Orthorhombic Nb2TiMo3 from first principles

Nb2TiMo3 was built from Nb2WMo3 (Cmm2; itself made from Mo by substitution) by replacing W by Ti.

How was it computed?
The geometry is from r2SCAN (our DFT code, 500 eV cutoff) under symmetry constraints. Values from PBEsol (our DFT code) follow a separate relaxation.

Computing times, on virtual CPUs of a shared Intel Xeon server
Method | k-points | One run
r2SCAN (our DFT code) | 15×15×3 | 2.1 min on 2 CPUs
PBEsol (our DFT code) | 15×15×3 | 2.6 min on 1 CPU
revTPSS (VASP) | 15×15×3 | not given
HSE06 (our DFT code) | 12×12×3 | 2.6 min on 6 CPUs
PBEsol+DMFT (w2dynamics) | 14×14×2 | not given
One run is the wall time to compute the 6-atom cell from scratch, at fixed geometry with those k-points, plus any analysis of its bands, orbitals and charges, which differs between methods. DMFT's k-points and times are for primitive cells, which can have fewer atoms, and one run covers its bands and all the iterations of its loop.

The plasma energy is the unscreened one, from the bands' slopes on the Fermi surface, which was sampled on a fine grid of its own, and not on the k-mesh. It is not the plasmon's energy, which is shifted by transitions between bands. Among metals that have been measured, Drude fits to optical data mostly come within 10% of such values for simple and noble metals. They are up to about 40% lower for transition metals and their compounds, and lower still for strongly correlated ones. The mean over directions is a root mean square. The resistivity is only the part that phonons cause in a perfect, ordered crystal, by the Boltzmann equation with harmonic phonons and no thermal expansion. In tests, half of 74 compounds measured 1.1 to 2 times r2SCAN's value, or 1.2 to 2.1 times PBEsol's, in part from their defects. A quarter measured more, carbides often several times as much, and a few about a third less than was computed. The mean over directions is the inverse of the mean conductivity, and is near a polycrystal's value.

Where are the atoms?
The crystal is orthorhombic (Cmm2). Its primitive cell in extended XYZ format, in Å:
6
Lattice="1.5972 -2.2705 0 1.5972 2.2705 0 0 0 13.6663" pbc="T T T"
Nb 0 0 13.614
Nb 1.597 0 2.403
Mo 0 0 4.691
Mo 1.597 0 6.862
Mo 0 0 9.032
Ti 1.597 0 11.23

What is known of its stability?
At 0 K, r2SCAN finds no imaginary vibration in a supercell of 300 atoms.

What does the calculation predict?
Method | Formation energy (eV/atom) | Volume per atom (Å³) | Resistivity from phonons at 300 K (mean over directions), in μΩ cm | Drude plasma energy (mean over directions), in eV
r2SCAN | −0.027 | 16.52 | 28.26 | 5.97
PBEsol | −0.035 | 16.11 | 21.73 | 6.09

It has no band gap in r2SCAN, and the states at the Fermi level are mainly Nb d, Mo d and Ti d. It has none in HSE06 either. Dynamical mean-field theory (PBEsol+DMFT in w2dynamics; U = 3.2 eV and J = 0.53 eV on Mo d; U = 3 eV and J = 0.48 eV on Nb d; U = 3.7 eV and J = 0.57 eV on Ti d) describes the paramagnet at 600 K. Such results depend on U and J. The paramagnet is a Fermi liquid. It has a mass enhancement of 1.1 and no large unscreened d moment.